Relaxed structures: Fe3Co

In Fe3Co, one Fe atom in 24 (site 2 of 3) was replaced by Ni, Cu or Zn. All runs used one cell of 32 atoms, in which the atoms and the lattice relaxed.

Fe3Co (C2/m), spin-polarized, relaxed in PBEsol:
{"group": "C2/m", "cell": {"a": 5.615, "b": 11.193, "c": 2.799, "beta": 90.04}, "sites": [["Co", "4h", 0, 0.1247, 0.5], ["Fe", "4e", 0.25, 0.25, 0], ["Fe", "4h", 0, 0.3745, 0.5], ["Fe", "4i", 0.2498, 0.5, 0.9999]]}

Fe3Co (started in C2/m), spin-polarized, relaxed in r2SCAN:
{"group": "Cmmm", "cell": {"a": 5.703, "b": 11.347, "c": 2.835}, "sites": [["Co", "4j", 0, 0.1258, 0.5], ["Fe", "4e", 0.25, 0.25, 0], ["Fe", "4g", 0.2448, 0, 0], ["Fe", "4j", 0, 0.3759, 0.5]]}

Ni substituting for Fe (site 2 of 3) in Fe3Co (C2/m), 1 in 24, spin-polarized, relaxed in PBEsol:
32
Lattice="2.8066 -5.59 2.7996 2.8066 5.59 2.7996 -5.6153 0 5.6014" pbc="T T T"
Fe 1.403 -2.796 2.8
Fe -1.409 0 2.804
Fe 1.4 0 2.784
Fe 1.403 2.796 2.8
Fe -0.001 -4.193 4.201
Co 2.796 -4.188 4.211
Co 0 -1.392 4.202
Fe 2.805 -1.398 4.197
Co 0 1.392 4.202
Fe 2.805 1.398 4.197
Fe -0.001 4.193 4.201
Co 2.796 4.188 4.211
Fe -1.403 -2.793 5.6
Fe 1.406 -2.791 5.599
Ni -4.188 0 5.602
Fe -1.411 0 5.601
Fe 1.405 0 5.602
Fe 4.241 0 5.599
Fe -1.403 2.793 5.6
Fe 1.406 2.791 5.599
Fe 0.003 -4.184 6.995
Fe -2.806 -1.409 7.008
Co -0.003 -1.394 7
Fe -2.806 1.409 7.008
Co -0.003 1.394 7
Fe 0.003 4.184 6.995
Fe -1.407 -2.816 8.402
Fe -1.407 0 8.396
Fe 1.397 0 8.418
Fe -1.407 2.816 8.402
Co -0.017 -1.405 9.787
Co -0.017 1.405 9.787

Ni substituting for Fe (site 2 of 3) in Fe3Co (C2/m), 1 in 24, spin-polarized, relaxed in r2SCAN:
32
Lattice="2.8461 -5.6783 2.8341 2.8461 5.6783 2.8341 -5.6943 0 5.6703" pbc="T T T"
Fe 1.426 -2.841 2.833
Fe -1.405 0 2.838
Fe 1.386 0 2.836
Fe 1.426 2.841 2.833
Fe 2.85 -1.411 4.248
Fe 2.85 1.411 4.248
Co 2.844 -4.248 4.257
Fe -2.856 -1.409 4.256
Co -0.002 -1.424 4.253
Fe -2.856 1.409 4.256
Co -0.002 1.424 4.253
Co 2.844 4.248 4.257
Fe -1.428 -2.836 5.672
Fe 1.426 -2.838 5.665
Ni -4.256 0 5.668
Fe -1.392 0 5.671
Fe 1.396 0 5.67
Fe 4.317 0 5.669
Fe -1.428 2.836 5.672
Fe 1.426 2.838 5.665
Co -2.851 -4.246 7.08
Fe -2.852 -1.41 7.084
Co -0.003 -1.426 7.086
Fe 2.845 -1.409 7.088
Fe -2.852 1.41 7.084
Co -0.003 1.426 7.086
Fe 2.845 1.409 7.088
Co -2.851 4.246 7.08
Fe -1.43 -2.843 8.509
Fe -1.4 0 8.499
Fe 1.384 0 8.502
Fe -1.43 2.843 8.509

Cu substituting for Fe (site 2 of 3) in Fe3Co (C2/m), 1 in 24, spin-polarized, relaxed in PBEsol:
32
Lattice="2.8082 -5.5926 2.7989 2.8082 5.5926 2.7989 -5.6194 0 5.6007" pbc="T T T"
Fe 1.405 -2.796 2.802
Fe -1.407 0 2.803
Fe 1.402 0 2.78
Fe 1.405 2.796 2.802
Co 2.789 -4.179 4.219
Co 0.002 -1.393 4.203
Fe 2.806 -1.396 4.198
Co 0.002 1.393 4.203
Fe 2.806 1.396 4.198
Co 2.789 4.179 4.219
Fe -1.4 -2.794 5.597
Fe 1.41 -2.79 5.597
Cu -4.224 0 5.598
Fe -1.411 0 5.598
Fe 1.405 0 5.601
Fe 4.247 0 5.599
Fe -1.4 2.794 5.597
Fe 1.41 2.79 5.597
Fe 0.011 -4.18 6.987
Fe -2.8 -1.411 7.013
Co -0.004 -1.394 6.999
Fe 2.805 -1.398 6.998
Fe -2.8 1.411 7.013
Co -0.004 1.394 6.999
Fe 2.805 1.398 6.998
Fe 0.011 4.18 6.987
Fe -1.408 -2.823 8.4
Fe -1.408 0 8.396
Fe 1.402 0 8.42
Fe -1.408 2.823 8.4
Co -0.025 -1.415 9.775
Co -0.025 1.415 9.775

Cu substituting for Fe (site 2 of 3) in Fe3Co (C2/m), 1 in 24, spin-polarized, relaxed in r2SCAN:
32
Lattice="2.8495 -5.6709 2.8393 2.8495 5.6709 2.8393 -5.7015 0 5.6812" pbc="T T T"
Fe 1.429 -2.835 2.837
Fe -1.403 0 2.85
Fe 1.386 0 2.831
Fe 1.429 2.835 2.837
Co 2.839 -4.228 4.275
Fe -2.851 -1.399 4.266
Co 0.005 -1.426 4.263
Fe 2.853 -1.402 4.257
Fe -2.851 1.399 4.266
Co 0.005 1.426 4.263
Fe 2.853 1.402 4.257
Co 2.839 4.228 4.275
Fe -1.425 -2.83 5.683
Fe 1.432 -2.832 5.679
Cu -4.335 0 5.68
Fe -1.382 0 5.683
Fe 1.402 0 5.682
Fe 4.333 0 5.678
Fe -1.425 2.83 5.683
Fe 1.432 2.832 5.679
Fe -2.851 -1.401 7.092
Co 0.002 -1.429 7.1
Fe 2.852 -1.402 7.103
Fe -2.851 1.401 7.092
Co 0.002 1.429 7.1
Fe 2.852 1.402 7.103
Fe -1.434 -2.851 8.521
Fe -1.401 0 8.51
Fe 1.385 0 8.529
Fe -1.434 2.851 8.521
Co -0.015 -1.445 9.92
Co -0.015 1.445 9.92

Zn substituting for Fe (site 2 of 3) in Fe3Co (C2/m), 1 in 24, spin-polarized, relaxed in PBEsol:
32
Lattice="2.8096 -5.5983 2.798 2.8096 5.5983 2.798 -5.6229 0 5.5997" pbc="T T T"
Fe 1.404 -2.797 2.803
Fe -1.407 0 2.802
Fe 1.41 0 2.78
Fe 1.404 2.797 2.803
Co 2.781 -4.178 4.224
Co 0.001 -1.394 4.202
Fe 2.808 -1.398 4.197
Co 0.001 1.394 4.202
Fe 2.808 1.398 4.197
Co 2.781 4.178 4.224
Fe -1.399 -2.798 5.595
Fe 1.409 -2.793 5.595
Zn -4.235 0 5.597
Fe -1.418 0 5.598
Fe 1.404 0 5.599
Fe 4.234 0 5.596
Fe -1.399 2.798 5.595
Fe 1.409 2.793 5.595
Fe 0.019 -4.172 6.976
Fe -2.79 -1.42 7.021
Co -0.004 -1.393 6.998
Fe 2.805 -1.401 6.994
Fe -2.79 1.42 7.021
Co -0.004 1.393 6.998
Fe 2.805 1.401 6.994
Fe 0.019 4.172 6.976
Fe -1.407 -2.822 8.399
Fe -1.409 0 8.395
Fe 1.408 0 8.414
Fe -1.407 2.822 8.399
Co -0.032 -1.419 9.768
Co -0.032 1.419 9.768

Zn substituting for Fe (site 2 of 3) in Fe3Co (C2/m), 1 in 24, spin-polarized, relaxed in r2SCAN:
32
Lattice="2.8555 -5.6756 2.8434 2.8555 5.6756 2.8434 -5.7109 0 5.6866" pbc="T T T"
Fe 1.431 -2.836 2.842
Fe 1.393 0 2.832
Fe 1.431 2.836 2.842
Fe -1.403 0 2.852
Co 2.836 -4.225 4.288
Fe -2.844 -1.41 4.259
Co 0.005 -1.427 4.268
Fe 2.854 -1.402 4.261
Fe -2.844 1.41 4.259
Co 0.005 1.427 4.268
Fe 2.854 1.402 4.261
Co 2.836 4.225 4.288
Fe -1.419 -2.832 5.687
Fe 1.44 -2.829 5.681
Zn -4.352 0 5.684
Fe -1.388 0 5.689
Fe 1.401 0 5.69
Fe 4.331 0 5.686
Fe -1.419 2.832 5.687
Fe 1.44 2.829 5.681
Fe -2.844 -1.409 7.113
Co 0.004 -1.43 7.108
Fe 2.856 -1.403 7.113
Fe -2.844 1.409 7.113
Co 0.004 1.43 7.108
Fe 2.856 1.403 7.113
Fe -1.429 -2.858 8.534
Fe -1.399 0 8.523
Fe 1.394 0 8.543
Fe -1.429 2.858 8.534
Co -0.021 -1.455 9.926
Co -0.021 1.455 9.926
